Crystal record: La2PdPtIn2Ga4 (C222)

La2PdPtIn2Ga4 was built from LaPdZnGa2 (I-4m2) by replacing Zn by Hg, then replacing Hg by In, then replacing 50% of the Pd by Pt in an ordered pattern.

r2SCAN: meta-GGA DFT (our DFT code), gave the structure
HSE06: hybrid DFT (our DFT code), relaxed for itself
PBEsol: plane-wave DFT (our DFT code), relaxed for itself

Computing times, on virtual CPUs of a shared AMD EPYC server
Method | k-points | One run
r2SCAN (our DFT code) | 6×6×6 | 2.4 min on 1 CPU
PBEsol (our DFT code) | 6×6×6 | 88 s on 1 CPU
r2SCAN+D3(BJ) (our DFT code) | 6×6×6 | 2.3 min on 6 CPUs
MS-PBEl (VASP) | 6×6×6 | not given
HISS (our DFT code) | 6×6×6 | 1.9 min on 8 CPUs
HSE06 (our DFT code) | 6×6×6 | 2.3 min on 8 CPUs
One run is the wall time to compute the 10-atom cell from scratch, at fixed geometry with those k-points, plus any analysis of its bands, orbitals and charges, which differs between methods.

HSE06 tends to make a metal's bands too wide and its moments too large, so a GGA is often nearer to measurement. The density of states is a broadened average over interpolated bands, and can be 20% or more from the value at the Fermi level itself.

{"space_group": "C222 (No. 21)", "abc_angstrom": [6.149, 11.1, 6.144], "angles": [90, 90, 90], "sites": [["In", "2b", 0, 0.5, 0], ["In", "2d", 0, 0, 0.5], ["Ga", "8l", 0.2517, 0.1382, 0.2517], ["Pt", "2c", 0, 0.5, 0.5], ["Pd", "2a", 0, 0, 0], ["La", "4k", 0.25, 0.25, 0.7486]]}

Property | Method and value
Formation energy (eV/atom) | r2SCAN gives −0.754, HSE06 gives −0.796, PBEsol gives −0.685
Volume per atom (Å³) | r2SCAN gives 20.97, HSE06 gives 21.01, PBEsol gives 20.39
Bulk modulus (GPa) | HSE06 gives 90, PBEsol gives 96
Density of states within 0.4 eV of E_F (states/eV per atom) | r2SCAN gives 0.44, HSE06 gives 0.38, PBEsol gives 0.47
Shear modulus (GPa) | HSE06 gives 43, PBEsol gives 43
Debye temperature from elasticity (K) | HSE06 gives 271, PBEsol gives 268

It has no band gap in r2SCAN. It has none in HISS or HSE06 either.

At 0 K, r2SCAN finds no imaginary vibration at the zone centre.